Relaxed structures: Ru3NiAl4

In Ru3NiAl4, one Ni atom in 4 was replaced by Co, Pd or Ag. All runs used one cell of 32 atoms, in which the atoms and the lattice relaxed.

Co substituting for Ni in Ru3NiAl4 (Pmmm), 1 in 4, relaxed in r2SCAN:
{"group": "Fmmm", "cell": {"a": 8.288, "b": 11.998, "c": 16.605}, "sites": [["Al", "16k", 0.25, 0.1252, 0.25], ["Al", "16m", 0, 0.1237, 0.1239], ["Al", "16m", 0, 0.1253, 0.3748], ["Al", "16o", 0.247, 0.1234, 0], ["Co", "4a", 0, 0, 0], ["Ni", "4b", 0, 0, 0.5], ["Ni", "8h", 0, 0.2499, 0.5], ["Ru", "8c", 0, 0.25, 0.25], ["Ru", "8i", 0, 0, 0.2496], ["Ru", "16j", 0.25, 0.25, 0.1198], ["Ru", "16n", 0.2484, 0, 0.3792]]}

Co substituting for Ni in Ru3NiAl4 (Pmmm), 1 in 4, relaxed in PBEsol:
{"group": "Fmmm", "cell": {"a": 8.282, "b": 11.965, "c": 16.572}, "sites": [["Al", "16k", 0.25, 0.1253, 0.25], ["Al", "16m", 0, 0.1239, 0.1236], ["Al", "16m", 0, 0.1253, 0.3753], ["Al", "16o", 0.2472, 0.1237, 0], ["Co", "4a", 0, 0, 0], ["Ni", "4b", 0, 0, 0.5], ["Ni", "8h", 0, 0.2499, 0.5], ["Ru", "8c", 0, 0.25, 0.25], ["Ru", "8i", 0, 0, 0.2498], ["Ru", "16j", 0.25, 0.25, 0.1203], ["Ru", "16n", 0.2487, 0, 0.3788]]}

Co substituting for Ni in Ru3NiAl4 (Pmmm), 1 in 4, relaxed in HSE06:
{"group": "Fmmm", "cell": {"a": 8.247, "b": 11.992, "c": 16.563}, "sites": [["Al", "16k", 0.25, 0.1253, 0.25], ["Al", "16m", 0, 0.1233, 0.1251], ["Al", "16m", 0, 0.1253, 0.3734], ["Al", "16o", 0.2466, 0.1229, 0], ["Co", "4a", 0, 0, 0], ["Ni", "4b", 0, 0, 0.5], ["Ni", "8h", 0, 0.2495, 0], ["Ru", "8c", 0, 0.25, 0.25], ["Ru", "8i", 0, 0, 0.2494], ["Ru", "16j", 0.25, 0.25, 0.1189], ["Ru", "16n", 0.2479, 0, 0.3799]]}

Pd substituting for Ni in Ru3NiAl4 (Pmmm), 1 in 4, relaxed in r2SCAN:
{"group": "Fmmm", "cell": {"a": 8.299, "b": 12.073, "c": 16.662}, "sites": [["Al", "16k", 0.25, 0.1249, 0.25], ["Al", "16m", 0, 0.1257, 0.3747], ["Al", "16m", 0, 0.1259, 0.1278], ["Al", "16o", 0.2427, 0.1266, 0.5], ["Ni", "4b", 0, 0, 0.5], ["Ni", "8h", 0, 0.247, 0], ["Pd", "4a", 0, 0, 0], ["Ru", "8c", 0, 0.25, 0.25], ["Ru", "8i", 0, 0, 0.2504], ["Ru", "16j", 0.25, 0.25, 0.1199], ["Ru", "16n", 0.2477, 0, 0.3798]]}

Pd substituting for Ni in Ru3NiAl4 (Pmmm), 1 in 4, relaxed in PBEsol:
{"group": "Fmmm", "cell": {"a": 8.295, "b": 12.025, "c": 16.639}, "sites": [["Al", "16k", 0.25, 0.1248, 0.25], ["Al", "16m", 0, 0.1256, 0.3751], ["Al", "16m", 0, 0.1259, 0.1274], ["Al", "16o", 0.243, 0.1266, 0.5], ["Ni", "4b", 0, 0, 0.5], ["Ni", "8h", 0, 0.247, 0], ["Pd", "4a", 0, 0, 0], ["Ru", "8c", 0, 0.25, 0.25], ["Ru", "8i", 0, 0, 0.2504], ["Ru", "16j", 0.25, 0.25, 0.1204], ["Ru", "16n", 0.248, 0, 0.3794]]}

Pd substituting for Ni in Ru3NiAl4 (Pmmm), 1 in 4, relaxed in HSE06:
{"group": "Fmmm", "cell": {"a": 8.256, "b": 12.064, "c": 16.625}, "sites": [["Al", "16k", 0.25, 0.1248, 0.25], ["Al", "16m", 0, 0.1256, 0.3733], ["Al", "16m", 0, 0.1259, 0.1287], ["Al", "16o", 0.2429, 0.1266, 0.5], ["Ni", "4b", 0, 0, 0.5], ["Ni", "8h", 0, 0.247, 0], ["Pd", "4a", 0, 0, 0], ["Ru", "8c", 0, 0.25, 0.25], ["Ru", "8i", 0, 0, 0.2501], ["Ru", "16j", 0.25, 0.25, 0.1193], ["Ru", "16n", 0.2474, 0, 0.3804]]}

Ag substituting for Ni in Ru3NiAl4 (Pmmm), 1 in 4, relaxed in r2SCAN:
{"group": "Fmmm", "cell": {"a": 8.298, "b": 12.12, "c": 16.702}, "sites": [["Ag", "4a", 0, 0, 0], ["Al", "16k", 0.25, 0.1245, 0.25], ["Al", "16m", 0, 0.1255, 0.3744], ["Al", "16m", 0, 0.1278, 0.1304], ["Al", "16o", 0.2358, 0.1294, 0.5], ["Ni", "4b", 0, 0, 0.5], ["Ni", "8h", 0, 0.2444, 0], ["Ru", "8c", 0, 0.25, 0.25], ["Ru", "8i", 0, 0, 0.2511], ["Ru", "16j", 0.25, 0.25, 0.1201], ["Ru", "16n", 0.2495, 0, 0.3812]]}

Ag substituting for Ni in Ru3NiAl4 (Pmmm), 1 in 4, relaxed in PBEsol:
{"group": "Fmmm", "cell": {"a": 8.29, "b": 12.079, "c": 16.672}, "sites": [["Ag", "4a", 0, 0, 0], ["Al", "16k", 0.25, 0.1245, 0.25], ["Al", "16m", 0, 0.1254, 0.3746], ["Al", "16m", 0, 0.1277, 0.1299], ["Al", "16o", 0.2365, 0.1292, 0.5], ["Ni", "4b", 0, 0, 0.5], ["Ni", "8h", 0, 0.2445, 0], ["Ru", "8c", 0, 0.25, 0.25], ["Ru", "8i", 0, 0, 0.251], ["Ru", "16j", 0.25, 0.25, 0.1204], ["Ru", "16n", 0.2496, 0, 0.3809]]}

Ag substituting for Ni in Ru3NiAl4 (Pmmm), 1 in 4, relaxed in HSE06:
{"group": "Fmmm", "cell": {"a": 8.261, "b": 12.096, "c": 16.677}, "sites": [["Ag", "4a", 0, 0, 0], ["Al", "16k", 0.25, 0.1246, 0.25], ["Al", "16m", 0, 0.1254, 0.3731], ["Al", "16m", 0, 0.1279, 0.1312], ["Al", "16o", 0.2355, 0.1295, 0.5], ["Ni", "4b", 0, 0, 0.5], ["Ni", "8h", 0, 0.2442, 0], ["Ru", "8c", 0, 0.25, 0.25], ["Ru", "8i", 0, 0, 0.2508], ["Ru", "16j", 0.25, 0.25, 0.1197], ["Ru", "16n", 0.2494, 0, 0.3815]]}
